Computed properties of Ta2TiNb3C6 (P3m1)

This crystal was modelled from Ta2TiSi3C6 (P3m1; itself made from SiC by substitution) by replacing Si by Nb.

Our DFT code relaxed the cell in r2SCAN, with our DFT code's soft PAW datasets, plane waves to 500 eV, Gaussian smearing of 0.1 eV. That geometry also served for the hybrid HSE06 (our DFT code). A copy was also relaxed with PBEsol (our DFT code).

Computing times, on virtual CPUs of a shared AMD EPYC server
Method | k-points | One run
r2SCAN (our DFT code) | 11×11×2 | 66 s on 1 CPU
r2SCAN (VASP) | 11×11×2 | not given
PBEsol (our DFT code) | 11×11×2 | 49 s on 1 CPU
LAK (VASP) | 11×11×2 | not given
MN15-L (VASP) | 11×11×2 | not given
HSE06 (our DFT code) | 10×10×2 | 2.8 min on 6 CPUs
One run is the wall time to compute the 12-atom cell from scratch, at fixed geometry with those k-points, plus any analysis of its bands, orbitals and charges, which differs between methods.

The formation energy's elemental references include diamond-cubic C. HSE06 tends to make a metal's bands too wide and its moments too large, so a GGA is often nearer to measurement. The density of states is a broadened average over interpolated bands, and can be 20% or more from the value at the Fermi level itself.

Formation energy (eV/atom): r2SCAN gives −0.229, PBEsol gives −0.044
Volume per atom (Å³): r2SCAN gives 13.86, PBEsol gives 13.61
Density of states within 0.4 eV of E_F (states/eV per atom): r2SCAN gives 0.41, HSE06 gives 0.33, PBEsol gives 0.45

It has no band gap in r2SCAN, and the states at the Fermi level are mainly Nb d and Ta d. It has none in HSE06 either.

At 0 K, the machine-learned potential PET-MAD-S 1.6 finds no imaginary vibration in a supercell of 48 atoms.

The crystal is trigonal, P3m1 (No. 156), with a = 3.412 Å, c = 16.491 Å. Its sites are C 1b (1/3, 2/3, 0.8713), 1b (1/3, 2/3, 0.3761), 1c (2/3, 1/3, 0.7058), 1a (0, 0, 0.2077), 1a (0, 0, 0.5433), 1c (2/3, 1/3, 0.0403); Nb 1a (0, 0, 0.3356), 1b (1/3, 2/3, 0.5011), 1b (1/3, 2/3, 0.9975); Ti 1a (0, 0, 0.6708); Ta 1c (2/3, 1/3, 0.8298), 1c (2/3, 1/3, 0.1669).